Computed properties of TaMoSe3S (P3m1)

This crystal was derived from WMoSe3Te (P3m1; itself made from WSe2 by substitution) by replacing Te by S, then replacing W by Ta.

We optimised the atoms and lattice with plane-wave PBE+D3(BJ), keeping the symmetry.

Computing times, on virtual CPUs of a shared Intel Xeon (Granite Rapids) server
Method | k-points | One run
PBE+D3(BJ) | 13×13×3 | 1.7 min on 1 CPU
r2SCAN+rVV10 | 13×13×3 | 2.6 min on 2 CPUs
One run is the wall time to compute the 6-atom cell from scratch, at fixed geometry with those k-points, plus any analysis of its bands, orbitals and charges, which differs between methods.

The density of states is a broadened average over interpolated bands, and can be 20% or more from the value at the Fermi level itself. The formation energy's elemental references include the S8 molecule.

The crystal is trigonal (P3m1). Its primitive cell in extended XYZ format, in Å:
6
Lattice="3.3189 0 0 -1.6594 2.8742 0 0 0 12.502" pbc="T T T"
Se 1.659 0.958 4.815
Se 0 1.916 7.792
Se 1.659 0.958 1.38
Mo 1.659 0.958 9.466
S 0 1.916 10.958
Ta 0 1.916 3.095

Method | Formation energy (eV/atom) | Volume per atom (Å³) | Density of states at E_F (states/eV per atom)
PBE+D3(BJ) | −0.797 | 19.88 | 0.52

It has no band gap in PBE+D3(BJ), and the states at the Fermi level are mainly Ta d and Se p.